Relaxed structures: La2Zn3GaGe4

One point defect at a time was put into La2Zn3GaGe4: Ga-on-Ge antisite (site 2 of 3); La vacancy; Zn-on-La antisite. The perfect cell has 30 atoms. Its lattice was held, and the atoms relaxed.

La2Zn3GaGe4 (P-4m2), relaxed in r2SCAN:
{"group": "P-4m2", "cell": {"a": 4.581, "c": 9.65}, "sites": [["Ga", "1b", 0.5, 0.5, 0], ["Ge", "1c", 0.5, 0.5, 0.5], ["Ge", "1d", 0, 0, 0.5], ["Ge", "2g", 0, 0.5, 0.1262], ["La", "2g", 0, 0.5, 0.7431], ["Zn", "1a", 0, 0, 0], ["Zn", "2g", 0, 0.5, 0.3794]]}

La2Zn3GaGe4 (P-4m2), relaxed in PBEsol:
{"group": "P-4m2", "cell": {"a": 4.533, "c": 9.57}, "sites": [["Ga", "1b", 0.5, 0.5, 0], ["Ge", "1c", 0.5, 0.5, 0.5], ["Ge", "1d", 0, 0, 0.5], ["Ge", "2g", 0, 0.5, 0.1265], ["La", "2g", 0, 0.5, 0.7453], ["Zn", "1a", 0, 0, 0], ["Zn", "2g", 0, 0.5, 0.3792]]}

A neutral Ga-on-Ge antisite (site 2 of 3) in La2Zn3GaGe4 (P-4m2), 30-atom cell, relaxed in r2SCAN:
{"group": "C222", "cell": {"a": 6.479, "b": 19.437, "c": 9.65}, "sites": [["Ga", "2b", 0, 0.5, 0], ["Ga", "2d", 0, 0, 0.5], ["Ga", "4g", 0, 0.1681, 0], ["Ge", "2c", 0, 0.5, 0.5], ["Ge", "4h", 0, 0.1637, 0.5], ["Ge", "4h", 0, 0.3362, 0.5], ["Ge", "4k", 0.25, 0.25, 0.1284], ["Ge", "8l", 0.2496, 0.4161, 0.8767], ["La", "4k", 0.25, 0.25, 0.7418], ["La", "8l", 0.249, 0.0832, 0.2522], ["Zn", "2a", 0, 0, 0], ["Zn", "4g", 0, 0.3322, 0], ["Zn", "4k", 0.25, 0.25, 0.3825], ["Zn", "8l", 0.248, 0.0817, 0.6242]]}

A neutral Ga-on-Ge antisite (site 2 of 3) in La2Zn3GaGe4 (P-4m2), 30-atom cell, relaxed in PBEsol:
{"group": "C222", "cell": {"a": 6.411, "b": 19.234, "c": 9.57}, "sites": [["Ga", "2b", 0, 0.5, 0], ["Ga", "2d", 0, 0, 0.5], ["Ga", "4g", 0, 0.168, 0], ["Ge", "2c", 0, 0.5, 0.5], ["Ge", "4h", 0, 0.1642, 0.5], ["Ge", "4h", 0, 0.336, 0.5], ["Ge", "4k", 0.25, 0.25, 0.1291], ["Ge", "8l", 0.2496, 0.4162, 0.876], ["La", "4k", 0.25, 0.25, 0.7436], ["La", "8l", 0.249, 0.0833, 0.2511], ["Zn", "2a", 0, 0, 0], ["Zn", "4g", 0, 0.3321, 0], ["Zn", "4k", 0.25, 0.25, 0.3825], ["Zn", "8l", 0.2478, 0.0818, 0.6239]]}

A neutral La vacancy in La2Zn3GaGe4 (P-4m2), 30-atom cell, relaxed in r2SCAN:
29
Lattice="-4.5813 -4.5813 0 0 0 -9.6498 9.1625 -4.5813 0" pbc="T T T"
Zn 4.565 -9.04 -9.565
Ga 2.429 -6.869 -9.559
Ga 6.734 -6.875 -9.559
Zn 4.598 -4.703 -9.565
Ge -2.283 -4.625 -8.448
Ge 6.872 -4.581 -8.421
Ge 2.283 -4.537 -8.448
La -0.042 -2.262 -7.222
La 4.623 -2.32 -7.222
Zn -2.345 -4.555 -6.028
Zn 2.345 -4.607 -6.028
Zn 6.872 -4.581 -6.026
Ge 2.271 -6.868 -4.864
Ge 4.593 -4.54 -4.85
Ge -2.271 -2.295 -4.864
Ge -0.012 -0.041 -4.85
Ge 0 -4.581 -4.825
Ge 2.291 -2.291 -4.806
Zn 4.581 -6.872 -3.737
Zn 0.02 -6.864 -3.601
Zn -0.02 -2.298 -3.601
La 6.872 -4.581 -2.458
La -2.326 -4.564 -2.438
La 2.326 -4.598 -2.438
Ge 4.581 -6.872 -1.326
Ge 0.082 -6.906 -1.172
Ge -0.082 -2.257 -1.172
Ga 2.291 -2.291 -0.07
Zn 0 -4.581 -0.022

A neutral La vacancy in La2Zn3GaGe4 (P-4m2), 30-atom cell, relaxed in PBEsol:
29
Lattice="-4.5334 -4.5334 0 0 0 -9.5695 9.0669 -4.5334 0" pbc="T T T"
Zn 4.521 -8.957 -9.497
Ga 2.399 -6.793 -9.478
Ga 6.667 -6.807 -9.478
Zn 4.546 -4.643 -9.497
Ge -2.257 -4.579 -8.369
Ge 2.257 -4.488 -8.369
Ge 6.8 -4.533 -8.348
La 4.561 -2.285 -7.174
La -0.027 -2.248 -7.174
Zn 2.306 -4.55 -5.969
Zn -2.306 -4.517 -5.969
Zn 6.8 -4.533 -5.973
Ge 2.246 -6.798 -4.825
Ge 0 -4.533 -4.78
Ge 4.543 -4.496 -4.813
Ge -2.246 -2.268 -4.825
Ge 2.267 -2.267 -4.763
Ge -0.01 -0.037 -4.813
Zn 4.533 -6.8 -3.707
Zn 0.016 -6.796 -3.572
Zn -0.016 -2.271 -3.572
La 2.301 -4.555 -2.41
La -2.301 -4.511 -2.41
La 6.8 -4.533 -2.423
Ge 4.533 -6.8 -1.321
Ge 0.087 -6.838 -1.163
Ge -0.087 -2.229 -1.163
Ga 2.267 -2.267 -0.079
Zn 0 -4.533 -0.025

A neutral Zn-on-La antisite in La2Zn3GaGe4 (P-4m2), 30-atom cell, relaxed in r2SCAN:
30
Lattice="-4.5813 -4.5813 0 0 0 -9.6498 9.1625 -4.5813 0" pbc="T T T"
Zn 4.568 -9.05 -9.562
Zn 4.595 -4.694 -9.562
Ga 6.585 -6.933 -9.424
Ga 2.577 -6.811 -9.424
Ge -2.264 -4.715 -8.452
Ge 2.264 -4.447 -8.452
Ge 6.872 -4.581 -8.434
La 0.071 -6.885 -7.249
Zn 4.581 -6.872 -7.201
La -0.071 -2.278 -7.249
Zn -2.33 -4.617 -6.028
Zn 6.872 -4.581 -6.038
Zn 2.33 -4.545 -6.028
Ge 2.299 -6.851 -4.903
Ge 4.602 -4.536 -4.867
Ge -2.299 -2.312 -4.903
Ge -0.021 -0.046 -4.867
Ge 0 -4.581 -4.827
Ge 2.291 -2.291 -4.777
Zn 4.581 -6.872 -3.756
Zn 0.038 -6.857 -3.597
Zn -0.038 -2.306 -3.597
La -2.328 -4.558 -2.454
La 2.328 -4.604 -2.454
La 6.872 -4.581 -2.42
Ge 4.581 -6.872 -1.356
Ge 0.132 -6.903 -1.159
Ge -0.132 -2.26 -1.159
Ga 2.291 -2.291 -0.149
Zn 0 -4.581 -0.047

A neutral Zn-on-La antisite in La2Zn3GaGe4 (P-4m2), 30-atom cell, relaxed in PBEsol:
30
Lattice="-4.5334 -4.5334 0 0 0 -9.5695 9.0669 -4.5334 0" pbc="T T T"
Zn 4.529 -8.94 -9.479
Zn 4.538 -4.66 -9.479
Ga 6.557 -6.855 -9.373
Ga 2.51 -6.745 -9.373
Ge -2.236 -4.659 -8.376
Ge 6.8 -4.533 -8.361
Ge 2.236 -4.408 -8.376
La 0.046 -6.81 -7.201
La -0.046 -2.257 -7.201
Zn 4.533 -6.8 -7.109
Zn -2.289 -4.561 -5.973
Zn 2.289 -4.506 -5.973
Zn 6.8 -4.533 -5.986
Ge 2.263 -6.788 -4.863
Ge -2.263 -2.279 -4.863
Ge 0 -4.533 -4.776
Ge 4.547 -4.493 -4.834
Ge -0.014 -0.041 -4.834
Ge 2.267 -2.267 -4.737
Zn 4.533 -6.8 -3.728
Zn 0.028 -6.79 -3.559
Zn -0.028 -2.277 -3.559
La 2.31 -4.566 -2.422
La -2.31 -4.501 -2.422
La 6.8 -4.533 -2.399
Ge 4.533 -6.8 -1.353
Ge 0.145 -6.845 -1.142
Ge -0.145 -2.222 -1.142
Ga 2.267 -2.267 -0.162
Zn 0 -4.533 -0.056
